Trigonal Hf3CuCo2 from first principles

This crystal was modelled from Hf3FeCo2 (P-3m1) by replacing Fe by Cu.

How was it computed?
The geometry is from PBEsol (GPAW, 650 eV cutoff) under symmetry constraints. Single-point runs followed with r2SCAN (VASP). Values from the machine-learned potential PET-OMat-S follow a separate relaxation.

Computing times, on virtual CPUs of a shared Intel Xeon server
Method | k-points | One run
PBEsol (GPAW) | 9×9×3 | 12 min on 8 CPUs
r2SCAN (VASP) | 9×9×3 | not given
PET-OMat-S | n/a | under 1 s on 1 CPU
PBEsol+DMFT (w2dynamics) | 8×8×4 | not given
One run is the wall time to compute the 12-atom cell from scratch, at fixed geometry with those k-points, plus any analysis of its bands, orbitals and charges, which differs between methods. DMFT's k-points and times are for primitive cells, which can have fewer atoms, and one run covers its bands and all the iterations of its loop.

The density of states is a broadened average over interpolated bands, and can be 20% or more from the value at the Fermi level itself. The spins were started parallel, and another order may lie lower.

Where are the atoms?
The crystal is trigonal (P-3m1). Its primitive cell in POSCAR format:
Hf3CuCo2
1.0
2.2208 3.8466 0
2.2208 -3.8466 0
0 0 -10.9257
Cu Co Hf
2 4 6
Direct
0.3333 0.6667 0.8346
0.6667 0.3333 0.1654
0 0 0
0 0 0.5
0.3333 0.6667 0.3364
0.6667 0.3333 0.6636
0 0 0.255
0 0 0.745
0.3333 0.6667 0.0846
0.6667 0.3333 0.9154
0.3333 0.6667 0.5807
0.6667 0.3333 0.4193

What is known of its stability?
At 0 K, PET-OMat-S finds no imaginary vibration in a supercell of 48 atoms.

What does the calculation predict?
Formation energy (eV/atom): PBEsol gives −0.303, PET-OMat-S gives −0.300
Spin moment per atom (μB): PBEsol gives 0.08, r2SCAN gives 0.22
Volume per atom (Å³): PBEsol gives 15.56, PET-OMat-S gives 16.04
Bulk modulus (GPa): PET-OMat-S gives 145
Density of states within 0.4 eV of E_F (states/eV per atom): PBEsol gives 0.86, r2SCAN gives 0.54

It has no band gap in PBEsol, and the states at the Fermi level are mainly Co d and Hf d. Dynamical mean-field theory (PBEsol+DMFT in w2dynamics; U = 7.3 eV and J = 0.88 eV on Co d) describes the paramagnet at 600 K. Such results depend on U and J. The paramagnet is a Fermi liquid. It has a mass enhancement of 1.4 and no large unscreened d moment.